Relaxed structures: AlSiGeTaO8

In AlSiGeTaO8, every Al atom was replaced by Y, La or Lu. Each began in the structure of AlSiGeTaO8, and the atoms and the lattice relaxed within its symmetry.

YSiGeTaO8 (I-4m2), relaxed in r2SCAN (VASP):
{"group": "I-4m2", "cell": {"a": 6.728, "c": 6.091}, "sites": [["Ge", "2b", 0, 0, 0.5], ["O", "8i", 0, 0.1763, 0.7088], ["O", "8i", 0, 0.3081, 0.0826], ["Si", "2c", 0, 0.5, 0.25], ["Ta", "2a", 0, 0, 0], ["Y", "2d", 0, 0.5, 0.75]]}

YSiGeTaO8 (I-4m2), relaxed in LDA (GPAW):
{"group": "I-4m2", "cell": {"a": 6.66, "c": 6.053}, "sites": [["Ge", "2b", 0, 0, 0.5], ["O", "8i", 0, 0.1775, 0.7118], ["O", "8i", 0, 0.3069, 0.0797], ["Si", "2c", 0, 0.5, 0.25], ["Ta", "2a", 0, 0, 0], ["Y", "2d", 0, 0.5, 0.75]]}

LaSiGeTaO8 (I-4m2), relaxed in r2SCAN (VASP):
{"group": "I-4m2", "cell": {"a": 6.947, "c": 6.125}, "sites": [["Ge", "2b", 0, 0, 0.5], ["La", "2d", 0, 0.5, 0.75], ["O", "8i", 0, 0.1682, 0.7124], ["O", "8i", 0, 0.3062, 0.092], ["Si", "2c", 0, 0.5, 0.25], ["Ta", "2a", 0, 0, 0]]}

LaSiGeTaO8 (I-4m2), relaxed in LDA (GPAW):
{"group": "I-4m2", "cell": {"a": 6.883, "c": 6.087}, "sites": [["Ge", "2b", 0, 0, 0.5], ["La", "2d", 0, 0.5, 0.75], ["O", "8i", 0, 0.169, 0.7155], ["O", "8i", 0, 0.3042, 0.0903], ["Si", "2c", 0, 0.5, 0.25], ["Ta", "2a", 0, 0, 0]]}

LuSiGeTaO8 (I-4m2), relaxed in LDA (GPAW):
{"group": "I-4m2", "cell": {"a": 6.614, "c": 6.048}, "sites": [["Ge", "2b", 0, 0, 0.5], ["Lu", "2d", 0, 0.5, 0.75], ["O", "8i", 0, 0.1794, 0.7111], ["O", "8i", 0, 0.3075, 0.0776], ["Si", "2c", 0, 0.5, 0.25], ["Ta", "2a", 0, 0, 0]]}
